Relaxed structures: K2NaCdF6

Films of K2NaCdF6 with (100) faces were cut to different thicknesses. Each has the bulk's composition, and bare surfaces. The in-plane lattice was held at the bulk's, and all atoms relaxed.

K2NaCdF6 (I4/m), relaxed in PBEsol:
{"group": "I4/m", "cell": {"a": 6.004, "c": 8.752}, "sites": [["Cd", "2b", 0, 0, 0.5], ["F", "4e", 0, 0, 0.2563], ["F", "8h", 0.1823, 0.6979, 0.5], ["K", "4d", 0, 0.5, 0.25], ["Na", "2a", 0, 0, 0]]}

The (100) surface of K2NaCdF6 (I4/m), 6.0 Å film, relaxed in r2SCAN:
20
Lattice="5.9843 0 0 0 8.7313 0 0 0 18.3763" pbc="T T F"
F 1.304 0 6.545
F 5.203 4.366 6.842
K 0.195 2.179 7.698
K 0.195 6.552 7.698
Cd 2.962 0 7.758
F 3.055 2.09 7.784
Na 3.248 4.366 7.768
F 3.055 6.641 7.784
F 4.891 0 8.51
F 1.314 4.366 8.829
F 1.678 0 9.547
F 4.085 4.366 9.866
Na 5.728 0 10.609
F 5.921 2.275 10.592
Cd 0.03 4.366 10.619
F 5.921 6.456 10.592
K 2.797 2.187 10.678
K 2.797 6.545 10.678
F 3.774 0 11.534
F 1.688 4.366 11.831

The (100) surface of K2NaCdF6 (I4/m), 6.0 Å film, relaxed in PBEsol:
20
Lattice="6.0041 0 0 0 8.7519 0 0 0 18.3763" pbc="T T F"
F 1.322 0 6.553
F 5.193 4.376 6.821
K 0.204 2.195 7.632
K 0.204 6.556 7.632
Cd 2.967 0 7.783
F 3.039 2.085 7.805
Na 3.266 4.376 7.812
F 3.039 6.667 7.805
F 4.932 0 8.441
F 1.269 4.376 8.768
F 1.733 0 9.608
F 4.074 4.376 9.936
Na 5.74 0 10.564
F 5.967 2.291 10.571
Cd 0.035 4.376 10.593
F 5.967 6.461 10.571
K 2.798 2.18 10.744
K 2.798 6.571 10.744
F 3.813 0 11.555
F 1.68 4.376 11.824

The (100) surface of K2NaCdF6 (I4/m), 9.0 Å film, relaxed in r2SCAN:
30
Lattice="5.9843 0 0 0 8.7313 0 0 0 21.3776" pbc="T T F"
F 1.27 0 6.646
F 5.205 4.366 6.708
Na 3.203 4.366 7.597
F 3.096 2.089 7.711
F 3.096 6.642 7.711
Cd 2.991 0 7.754
K 0.143 2.224 7.792
K 0.143 6.507 7.792
F 4.882 0 8.605
F 1.349 4.366 8.929
F 4.253 4.366 9.54
F 1.884 0 9.618
Na 0 0 10.689
F 0 2.238 10.689
K 2.992 2.232 10.689
Cd 0 4.366 10.689
F 0 6.493 10.689
K 2.992 6.5 10.689
F 4.1 0 11.76
F 1.731 4.366 11.837
F 4.635 4.366 12.448
F 1.103 0 12.773
Cd 2.993 0 13.624
K 5.841 2.224 13.586
K 5.841 6.507 13.586
F 2.888 2.089 13.667
F 2.888 6.642 13.667
Na 2.782 4.366 13.781
F 4.714 0 14.731
F 0.779 4.366 14.669

The (100) surface of K2NaCdF6 (I4/m), 9.0 Å film, relaxed in PBEsol:
30
Lattice="6.0041 0 0 0 8.7519 0 0 0 21.3776" pbc="T T F"
F 1.27 0 6.636
F 5.202 4.376 6.702
Na 3.209 4.376 7.629
F 3.084 2.085 7.698
K 0.13 2.228 7.734
K 0.13 6.524 7.734
F 3.084 6.667 7.698
Cd 2.985 0 7.751
F 4.896 0 8.551
F 1.273 4.376 8.863
F 1.904 0 9.634
F 4.219 4.376 9.608
Na 0 0 10.689
K 3.002 2.216 10.689
F 0 2.256 10.689
Cd 0 4.376 10.689
F 0 6.496 10.689
K 3.002 6.536 10.689
F 4.1 0 11.743
F 1.785 4.376 11.769
F 4.731 4.376 12.514
F 1.108 0 12.827
Cd 3.019 0 13.627
K 5.874 2.228 13.644
K 5.874 6.524 13.644
F 2.92 2.085 13.679
Na 2.795 4.376 13.748
F 2.92 6.667 13.679
F 4.735 0 14.742
F 0.803 4.376 14.676

The (100) surface of K2NaCdF6 (I4/m), 12.0 Å film, relaxed in r2SCAN:
40
Lattice="5.9843 0 0 0 8.7313 0 0 0 24.379" pbc="T T F"
F 1.247 0 6.639
F 5.199 4.366 6.709
Na 3.213 4.366 7.625
Cd 2.978 0 7.733
F 3.095 2.089 7.686
F 3.095 6.642 7.686
K 0.128 2.219 7.781
K 0.128 6.513 7.781
F 4.853 0 8.626
F 1.331 4.366 8.911
F 1.9 0 9.607
F 4.259 4.366 9.578
Na 5.976 0 10.657
F 0.012 2.233 10.66
K 3.011 2.19 10.724
Cd 0.054 4.366 10.68
F 0.012 6.498 10.66
K 3.011 6.541 10.724
F 1.819 4.366 11.806
F 4.137 0 11.905
F 4.839 4.366 12.474
F 1.173 0 12.573
Cd 2.938 0 13.699
F 2.98 2.132 13.719
K 5.965 2.175 13.655
Na 3 4.366 13.722
F 2.98 6.599 13.719
K 5.965 6.556 13.655
F 4.718 0 14.801
F 1.092 4.366 14.772
F 1.661 0 15.468
F 4.124 4.366 15.753
K 2.864 2.147 16.598
Cd 0.014 4.366 16.646
K 2.864 6.584 16.598
F 5.881 2.276 16.693
F 5.881 6.455 16.693
Na 5.763 0 16.754
F 3.777 0 17.67
F 1.745 4.366 17.74

The (100) surface of K2NaCdF6 (I4/m), 12.0 Å film, relaxed in PBEsol:
40
Lattice="6.0041 0 0 0 8.7519 0 0 0 24.379" pbc="T T F"
F 1.249 0 6.653
F 5.18 4.376 6.674
Na 3.206 4.376 7.636
Cd 2.98 0 7.744
F 3.107 2.082 7.662
K 0.094 2.23 7.715
K 0.094 6.522 7.715
F 3.107 6.67 7.662
F 4.882 0 8.576
F 1.254 4.376 8.843
F 1.953 0 9.648
F 4.232 4.376 9.605
F 0 2.248 10.647
F 0 6.504 10.647
Na 0.005 0 10.653
K 3.029 2.19 10.745
Cd 0.04 4.376 10.658
K 3.029 6.562 10.745
F 1.823 4.376 11.761
F 4.144 0 11.906
F 4.862 4.376 12.473
F 1.179 0 12.618
K 5.977 2.186 13.634
K 5.977 6.566 13.634
Cd 2.962 0 13.721
F 3.002 2.128 13.732
Na 2.997 4.376 13.726
F 3.002 6.624 13.732
F 1.049 4.376 14.731
F 4.774 0 14.774
F 1.748 0 15.536
F 4.124 4.376 15.803
Cd 0.022 4.376 16.635
Na 5.8 0 16.743
K 2.908 2.146 16.664
F 5.899 2.294 16.717
F 5.899 6.458 16.717
K 2.908 6.606 16.664
F 3.826 0 17.705
F 1.753 4.376 17.727
